Tetragonal Ta3SbSe10 from first principles

This crystal was derived from Ta3NbO10 (P4mm; itself made from Ta2O5 by substitution) by replacing Nb by Sb, then replacing O by Se.

GPAW relaxed the cell in PBEsol, with GPAW's PBE PAW data sets, plane waves to 800 eV, Gaussian smearing of 0.1 eV. That geometry also served for r2SCAN+rVV10 (VASP). A copy was also relaxed with the machine-learned potential MACE-MPA-0 and PBE (VASP).

Computing times, on virtual CPUs of a shared server
Method | k-points | One run
PBEsol (GPAW) | 5×5×3 | 3.4 min on 8 CPUs
PBE (VASP) | 5×5×3 | not given
r2SCAN+rVV10 (VASP) | 5×5×3 | not given
HSE06 (VASP) | 3×3×2 | not given
MACE-MPA-0 | n/a | under 1 s on 1 CPU
One run is the wall time to compute the 14-atom cell from scratch, at fixed geometry with those k-points, plus any analysis of its bands, orbitals and charges, which differs between methods.

A machine-learned potential finds that this structure, once disturbed, distorts and gains at least 217 meV per atom. The density of states is a broadened average over interpolated bands, and can be 20% or more from the value at the Fermi level itself.

Property | Method and value
Formation energy (eV/atom) | PBEsol gives −0.057, MACE-MPA-0 gives −0.141, PBE gives −0.143
Volume per atom (Å³) | PBEsol gives 42.76, MACE-MPA-0 gives 44.23, PBE gives 44.43
Density of states within 0.4 eV of E_F (states/eV per atom) | PBEsol gives 0.38, r2SCAN+rVV10 gives 0.31, PBE gives 0.38

It has no band gap in PBEsol, and the states at the Fermi level are mainly Se p.

At 0 K, MACE-MPA-0 finds it unstable, with imaginary vibration at the zone centre (down to 65i cm⁻¹).

Tetragonal, P4mm (No. 99), with a = 6.697 Å, c = 13.347 Å
Se 1a (0, 0, 0.9983), 4d (0.259, 0.259, 0.2054), 4d (0.250, 0.250, 0.7748), 1b (1/2, 1/2, 0.5463)
Sb 1b (1/2, 1/2, 0.3152)
Ta 1a (0, 0, 0.1793), 1a (0, 0, 0.8205), 1b (1/2, 1/2, 0.7196)